Relaxed structures: LaBiAl2O6

In LaBiAl2O6, every La atom was replaced by Sc, Ti or Y. Each began in the structure of LaBiAl2O6, and the atoms and the lattice relaxed within its symmetry.

ScBiAl2O6 (R32), unstable to distortion according to a learned potential, relaxed in PBE:
{"group": "R32", "cell": {"a": 5.295, "c": 12.904}, "sites": [["Al", "6c", 0, 0, 0.2492], ["Bi", "3b", 0, 0, 0.5], ["O", "9d", 0, 0.3962, 0], ["O", "9e", 0, 0.5657, 0.5], ["Sc", "3a", 0, 0, 0]]}

TiBiAl2O6 (R32), spin-polarized, unstable to distortion according to a learned potential, relaxed in PBE:
{"group": "R32", "cell": {"a": 5.262, "c": 12.99}, "sites": [["Al", "6c", 0, 0, 0.248], ["Bi", "3b", 0, 0, 0.5], ["O", "9d", 0, 0.3862, 0], ["O", "9e", 0, 0.5661, 0.5], ["Ti", "3a", 0, 0, 0]]}

YBiAl2O6 (R32), held on the lattice of LaBiAl2O6, relaxed in PBE:
{"group": "R32", "cell": {"a": 5.414, "c": 13.148}, "sites": [["Al", "6c", 0, 0, 0.2501], ["Bi", "3b", 0, 0, 0.5], ["O", "9d", 0, 0.4218, 0], ["O", "9e", 0, 0.5633, 0.5], ["Y", "3a", 0, 0, 0]]}
